Crystal record: Hf3PbC2 (P63/mmc)

This crystal was derived from Hf3GaC2 (P63/mmc) by replacing Ga by Pb.

Structure relaxed by r2SCAN in the program VASP. Relaxed separately: PBEsol (VASP) and the machine-learned potential PET-MAD-S 1.6.

Computing times, on virtual CPUs of a shared Intel Xeon server
Method | k-points | One run
r2SCAN (VASP) | 10×10×2 | not given
r2SCAN (GPAW) | 10×10×2 | 14 min on 8 CPUs
PBEsol (VASP) | 10×10×2 | not given
TPSS (VASP) | 10×10×2 | not given
PET-MAD-S 1.6 | n/a | under 1 s on 1 CPU
One run is the wall time to compute the 12-atom cell from scratch, at fixed geometry with those k-points, plus any analysis of its bands, orbitals and charges, which differs between methods.

The formation energy's elemental references include diamond-cubic C. The density of states is a broadened average over interpolated bands, and can be 20% or more from the value at the Fermi level itself.

The crystal is hexagonal (P63/mmc). Its primitive cell in extended XYZ format, in Å:
12
Lattice="3.3412 0 0 -1.6706 2.8935 0 0 0 19.8761" pbc="T T T"
C 0 1.929 11.312
C 1.671 0.965 8.564
C 1.671 0.965 1.374
C 0 1.929 18.502
Pb 0 0 4.969
Pb 0 0 14.907
Hf 0 0 0
Hf 0 0 9.938
Hf 0 1.929 2.498
Hf 1.671 0.965 17.378
Hf 1.671 0.965 12.436
Hf 0 1.929 7.44

Formation energy (eV/atom): r2SCAN gives −0.942, PBEsol gives −0.860, PET-MAD-S 1.6 gives −0.901
Volume per atom (Å³): r2SCAN gives 16.01, PBEsol gives 15.72, PET-MAD-S 1.6 gives 16.00
Bulk modulus (GPa): PET-MAD-S 1.6 gives 150
Density of states within 0.4 eV of E_F (states/eV per atom): r2SCAN gives 0.25, PBEsol gives 0.26

It has no band gap in r2SCAN, and the states at the Fermi level are mainly Hf d.

The measured lattice constant a is 3.3357 Å (Zhang et al., 2023), while r2SCAN gives 3.341 Å. The measured lattice constant c is 19.7659 Å (Zhang et al., 2023), while r2SCAN gives 19.876 Å. The measured volume per atom is 15.87 Å³ (Zhang et al., 2023), while r2SCAN gives 16.01 Å³.

At 0 K, PET-MAD-S 1.6 finds no imaginary vibration in a supercell of 48 atoms.